Crystal record: W4Co2C (Fd-3m)

The starting structure is Materials Project mp-640163.

Method
VASP relaxed the atoms and the lattice in PBE, with PBE PAW potentials (C, Co, W_sv), a 520 eV cutoff, Gaussian smearing of 0.1 eV and 4×4×4 k-points along the computed cell's own vectors. The spins are collinear and spin–orbit coupling is left out, so no moment has an orbital part. An atom's moment is the part within a sphere round it, so the atoms' moments needn't add up to the cell's.

Computing times, on virtual CPUs of a shared server
Method | k-points | Work | Runs | Total CPU time
PBE (VASP) | 4×4×4 | 1 cell of 28 atoms, relaxed | 5 | 4 h
A total includes any relaxation, mostly from another method's geometry, and further runs for band edges, spin states, other properties or references, whose cells and meshes can differ.

The PBE formation energy is against the pure elements, each relaxed by the same method, and has no fitted corrections. In a test on known compounds, such values lay typically 0.05 eV per atom from measured enthalpies, and over 0.18 in one case of ten. It doesn't show whether the crystal is stable against other compounds.

Results
Net spin moment of the 28-atom cell: PBE gives 0.00 μB
Formation energy: PBE gives −0.071 eV/atom
Volume: PBE gives 12.90 Å³ per atom

In PBE the state given has no atom with a moment of 0.1 μB or more, and no gap or one of under 0.1 eV. Its spins started with sizes of 2.5 μB on Co. The crystal was first relaxed from a start with parallel spins, and two other patterns of signs were then tried at that geometry. Both ended with much the same moments as the first. An order that wasn't tried may lie lower. The relaxation kept the symmetry of the atoms and their starting spins. Any distortions of under 0.02 Å were then averaged out.

Structure
The crystal is cubic, Fd-3m (No. 227, origin choice 1), with a = 11.305 Å. These and the sites are of the conventional cell, and the computed one has 28 atoms.

Element | Site | Position | Spin moment in PBE (μB)
C | 16c | 0.1250, 0.1250, 0.1250 | 0.00
Co | 32e | 0.0815, 0.0815, 0.4185 | 0.00
W | 16d | 0.1250, 0.1250, 0.6250 | 0.00
W | 48f | 0, 0, 0.1880 | 0.00